Relaxed structures: In8WSSe6

Shear strain was applied to In8WSSe6 between [1-100] and [11-20]. The strain is the decrease of the right angle between them, in hundredths of a radian. Indices refer to the conventional cell of the ordered crystal (P3m1). Only the atoms relaxed in the strained cells.

In8WSSe6 (P3m1), +2.25% shear strain between [1-100] and [11-20], relaxed in r2SCAN+rVV10:
16
Lattice="3.4592 2.0229 0 -3.4146 1.9456 0 0 0 32.8016" pbc="T T T"
Se -0.014 0.02 1.798
In 1.154 1.996 3.105
In 1.162 2.014 5.897
W -0.012 0.018 7.827
Se 1.155 1.983 8.736
In -0.011 0.03 10.646
In 0.058 3.96 13.45
S 1.181 1.97 14.554
Se 0.009 0.023 17.601
In 1.177 2 18.899
In 1.177 1.999 21.683
Se 0.008 0.022 22.973
Se 1.171 1.966 26.121
In 0.047 3.958 27.422
In 0.045 3.958 30.206
Se 1.169 1.966 31.495

In8WSSe6 (P3m1), +2.25% shear strain between [1-100] and [11-20], relaxed in rVV10:
16
Lattice="3.5371 2.0685 0 -3.4914 1.9894 0 0 0 32.9629" pbc="T T T"
Se -0.019 0.026 1.688
In 1.175 2.045 3.021
In 1.2 2.09 5.877
W -0.021 0.022 7.829
Se 1.169 2.024 8.778
In -0.024 0.027 10.742
In 0.073 4.032 13.632
S 1.22 1.998 14.744
Se 0.011 0.022 17.69
In 1.205 2.044 19.006
In 1.203 2.045 21.84
Se 0.009 0.023 23.152
Se 1.198 2.01 26.191
In 0.05 4.046 27.511
In 0.047 4.047 30.345
Se 1.196 2.011 31.657
